Trigonal Pb6SnSe7 from first principles

Pb6SnSe7 was modelled from Pb6SnS7 (R-3; itself made from PbS by substitution) by replacing S by Se.

Method
We optimised the atoms and lattice with plane-wave PBEsol in VASP, keeping the symmetry. We then ran the hybrid HSE03 (VASP) on the result. For comparison we relaxed it with the machine-learned potential SevenNet-0.

Computing times, on virtual CPUs of a shared server
Method | k-points | One run
PBEsol (VASP) | 4×4×4 | 4.7 min on 2 CPUs
rSCAN (VASP) | 4×4×4 | 3.5 min on 4 CPUs
HSE03 (VASP) | 2×2×2 | 7.9 min on 8 CPUs
SevenNet-0 | n/a | under 1 s on 1 CPU
One run is the wall time to compute the 14-atom cell from scratch, at fixed geometry with those k-points, plus any analysis of its bands, orbitals and charges, which differs between methods.

Spin-orbit coupling is left out of the properties listed below, though the crystal holds Pb.

Structure
The crystal is trigonal (R-3). Its primitive cell in extended XYZ format, in Å:
14
Lattice="5.6914 3.5064 3.2859 0 3.5064 -6.5718 -5.6914 3.5064 3.2859" pbc="T T T"
Se 0.804 3.527 -2.305
Se 0 0 0
Se -0.804 6.993 2.305
Se -1.594 6.993 -1.848
Se -2.398 3.527 0.457
Se 2.398 6.993 -0.457
Se 1.594 3.527 1.848
Sn 0 5.26 0
Pb 0.827 5.271 4.216
Pb -0.827 5.248 -4.216
Pb 4.065 5.248 1.392
Pb 3.238 5.271 -2.825
Pb -3.238 5.248 2.825
Pb -4.065 5.271 -1.392

Stability
The polar vibrations of monochalcogenides of Ge, Sn or Pb are sensitive to the pseudopotential, the basis and, with a narrow gap or none, the k-mesh. Under one functional, two programs can differ on them by tens of cm⁻¹, and even on whether the cell is stable, so a difference between methods needn't come from the functional. At 0 K, local-orbital PBE in the program CP2K finds no imaginary vibration at the zone centre.

Properties
Property | Method and value
Band gap (eV) | PBEsol gives 0.00, HSE03 gives 0.33
Formation energy (eV/atom) | PBEsol gives −0.524, SevenNet-0 gives −0.553
Volume per atom (Å³) | PBEsol gives 28.10, SevenNet-0 gives 29.81
Bulk modulus (GPa) | SevenNet-0 gives 41
Shear modulus (GPa) | SevenNet-0 gives 18

It has no band gap in PBEsol.

Experiment
The measured band gap is 0.025 eV at 4 K (Krizman et al., 2018; on samples of about this composition whose sites are disordered), while HSE03 gives 0.33 eV.